Sn2SiN4 (Imma)

Sn2SiN4 was derived from Si3N4 (Fd-3m) by replacing 66.7% of the Si by Sn in an ordered pattern.

Our DFT code relaxed the cell in HSE06, with our DFT code's soft PAW datasets, plane waves to 420 eV, Gaussian smearing of 0.02 eV. A copy was also relaxed with r2SCAN (our DFT code) and the machine-learned potential PET-OMAD-S+D3(BJ).

Computing times, on virtual CPUs of a shared AMD EPYC server
Method | k-points | One run
HSE06 (our DFT code) | 6×6×6 | 49 s on 6 CPUs
HSE06 (VASP) | 3×3×3 | not given
r2SCAN (our DFT code) | 6×6×6 | 55 s on 1 CPU
GLLB-SC (GPAW) | 6×6×6 | not given
DD-RSH-CAM (our DFT code) | 3×3×3 | 54 s on 1 CPU
G0W0@r2SCAN (VASP) | 3×3×3 | not given
PET-OMAD-S+D3(BJ) | n/a | under 1 s on 1 CPU
One run is the wall time to compute the 14-atom cell from scratch, at fixed geometry with those k-points, plus any analysis of its bands, orbitals and charges, which differs between methods. One run of DD-RSH-CAM (our DFT code) leaves out the run for its permittivity. Semilocal runs correct the energies, forces and stresses of HSE06 (VASP) for a coarse k-mesh, and a single run's time leaves them out.

The crystal is orthorhombic (Imma). Its primitive cell in POSCAR format:
Sn2SiN4
1.0
0 4.3385 4.3385
4.2889 0.0361 4.3024
4.2889 4.3024 0.0361
N Sn Si
8 4 2
Direct
0.912 0.8761 0.8761
0.338 0.3739 0.3739
0.9142 0.3739 0.3739
0.3358 0.8761 0.8761
0.9044 0.8582 0.333
0.3456 0.3918 0.917
0.3456 0.917 0.3918
0.9044 0.333 0.8582
0.7564 0.7436 0.7436
0.4936 0.5064 0.5064
0.125 0.125 0.125
0.625 0.125 0.125
0.125 0.125 0.625
0.125 0.625 0.125

Method | Band gap (eV) | Formation energy (eV/atom) | Volume per atom (Å³) | Bulk modulus (GPa)
HSE06 | 2.16 | −0.059 | 11.34 | n/a
r2SCAN | 1.24 | −0.182 | 11.48 | n/a
PET-OMAD-S+D3(BJ) | n/a | −0.382 | 11.28 | 213

In HSE06 the gap is direct; the valence edge is mainly N p; the conduction edge is mainly N s and Sn s. In VASP, HSE06 gives a formation energy of −0.112 eV/atom.

At 0 K, PBEsol in our DFT code finds no imaginary vibration at the zone centre. Its HSE06 energy of mixing from Si3N4 and Sn3N4 in the Fd-3m structure is +135 meV/atom.